Computed properties of InSb2Se (P-1)

The starting structure is a calculated one from the Alexandria database (agm002018971).

Structure relaxed by PBEsol in the program GPAW. Also run on that structure: MGGAC (VASP). Relaxed separately: r2SCAN (VASP).

Computing times, on virtual CPUs of a shared AMD EPYC server
Method | k-points | One run
PBEsol (GPAW) | 6×4×3 | 4.1 min on 4 CPUs
MGGAC (VASP) | 6×4×3 | not given
r2SCAN (VASP) | 6×4×3 | not given
HSE12s (VASP) | 4×2×2 | not given
One run is the wall time to compute the 8-atom cell from scratch, at fixed geometry with those k-points, plus any analysis of its bands, orbitals and charges, which differs between methods.

The relaxed crystal lies within 0.1 Å of the higher symmetry C2/m. In a test of crystals so near a higher symmetry, about one in twenty had stopped over 1 meV per atom short of its minimum. Spin-orbit coupling is left out of the properties listed below, though the crystal holds Sb. MGGAC is a meta-GGA whose exchange comes from a model hole and depends on the kinetic energy density alone.

{"space_group": "P-1 (No. 2)", "abc_angstrom": [4.124, 7.039, 8.801], "angles": [81.24, 76.47, 89.83], "sites": [["Se", "2i", 0.2763, 0.2414, 0.9446], ["In", "2i", 0.683, 0.1164, 0.1328], ["Sb", "2i", 0.5542, 0.3444, 0.3868], ["Sb", "2i", 0.0433, 0.8437, 0.4162]]}

In has 1 Sb at 2.90 and 3 Se at 2.68 to 2.70 Å.

Property | Method and value
Band gap (eV) | PBEsol gives 0.00, MGGAC gives 0.11, r2SCAN gives 0.93
Formation energy (eV/atom) | PBEsol gives −0.157, r2SCAN gives −0.281
Volume per atom (Å³) | PBEsol gives 30.67, r2SCAN gives 34.73
Harmonic-mean electron mass (m_e) | r2SCAN gives 0.467
Harmonic-mean hole mass (m_e) | r2SCAN gives 0.27

It has no band gap in PBEsol. The machine-learned potential PET-OMAD-S has no result, as it relaxes the parent to another structure.